Relaxed structures: ZrSn2PtSe8

In ZrSn2PtSe8, every Zr atom was replaced by Ti or Hf. Each began in the structure of ZrSn2PtSe8, and the atoms and the lattice relaxed within its symmetry.

ZrSn2PtSe8 (C2/m), unstable to distortion according to a learned potential, relaxed in WC (SIESTA):
{"group": "C2/m", "cell": {"a": 13.117, "b": 7.757, "c": 7.353, "beta": 124.02}, "sites": [["Pt", "2a", 0, 0, 0], ["Se", "4i", 0.2336, 0, 0.2431], ["Se", "4i", 0.2455, 0, 0.7257], ["Se", "8j", 0.001, 0.246, 0.2367], ["Sn", "4e", 0.25, 0.25, 0], ["Zr", "2c", 0, 0, 0.5]]}

TiSn2PtSe8 (C2/m), relaxed in PBEsol (VASP):
{"group": "C2/m", "cell": {"a": 12.683, "b": 7.693, "c": 7.186, "beta": 123.24}, "sites": [["Pt", "2a", 0, 0, 0], ["Se", "4i", 0.2358, 0, 0.2228], ["Se", "4i", 0.2371, 0, 0.7588], ["Se", "8j", 0.0031, 0.2369, 0.7591], ["Sn", "4f", 0.25, 0.25, 0.5], ["Ti", "2c", 0, 0, 0.5]]}

TiSn2PtSe8 (C2/m), relaxed in WC (SIESTA):
{"group": "C2/m", "cell": {"a": 12.767, "b": 7.789, "c": 7.252, "beta": 123.33}, "sites": [["Pt", "2a", 0, 0, 0], ["Se", "4i", 0.2381, 0, 0.2245], ["Se", "4i", 0.2383, 0, 0.7587], ["Se", "8j", 0.0042, 0.237, 0.7587], ["Sn", "4f", 0.25, 0.25, 0.5], ["Ti", "2c", 0, 0, 0.5]]}

HfSn2PtSe8 (C2/m), relaxed in PBEsol (VASP):
{"group": "C2/m", "cell": {"a": 13.029, "b": 7.657, "c": 7.305, "beta": 124.09}, "sites": [["Hf", "2c", 0, 0, 0.5], ["Pt", "2a", 0, 0, 0], ["Se", "4i", 0.2319, 0, 0.2399], ["Se", "4i", 0.2441, 0, 0.7238], ["Se", "8j", 0.0003, 0.2438, 0.2357], ["Sn", "4e", 0.25, 0.25, 0]]}

HfSn2PtSe8 (C2/m), relaxed in WC (SIESTA):
{"group": "C2/m", "cell": {"a": 13.099, "b": 7.744, "c": 7.362, "beta": 124.13}, "sites": [["Hf", "2c", 0, 0, 0.5], ["Pt", "2a", 0, 0, 0], ["Se", "4i", 0.2343, 0, 0.225], ["Se", "4i", 0.2444, 0, 0.7638], ["Se", "8j", 0.0016, 0.2438, 0.7638], ["Sn", "4f", 0.25, 0.25, 0.5]]}

TiSn2PtSe8 (C2/m), held on the lattice of ZrSn2PtSe8, relaxed in r2SCAN (VASP):
{"group": "C2/m", "cell": {"a": 13.132, "b": 7.734, "c": 7.471, "beta": 123.96}, "sites": [["Pt", "2a", 0, 0, 0], ["Se", "4i", 0.2309, 0, 0.2325], ["Se", "4i", 0.2361, 0, 0.7237], ["Se", "8j", 0.0013, 0.232, 0.759], ["Sn", "4e", 0.25, 0.25, 0], ["Ti", "2c", 0, 0, 0.5]]}

TiSn2PtSe8 (C2/m), held on the lattice of ZrSn2PtSe8, relaxed in PBEsol (VASP):
{"group": "C2/m", "cell": {"a": 13.027, "b": 7.658, "c": 7.299, "beta": 123.8}, "sites": [["Pt", "2a", 0, 0, 0], ["Se", "4i", 0.2307, 0, 0.2398], ["Se", "4i", 0.2338, 0, 0.7119], ["Se", "8j", 0.0006, 0.2361, 0.758], ["Sn", "4e", 0.25, 0.25, 0], ["Ti", "2c", 0, 0, 0.5]]}

TiSn2PtSe8 (C2/m), held on the lattice of ZrSn2PtSe8, relaxed in WC (SIESTA):
{"group": "C2/m", "cell": {"a": 13.117, "b": 7.755, "c": 7.353, "beta": 124.03}, "sites": [["Pt", "2a", 0, 0, 0], ["Se", "4i", 0.2334, 0, 0.2437], ["Se", "4i", 0.2352, 0, 0.7144], ["Se", "8j", 0.0008, 0.2365, 0.2451], ["Sn", "4e", 0.25, 0.25, 0], ["Ti", "2c", 0, 0, 0.5]]}
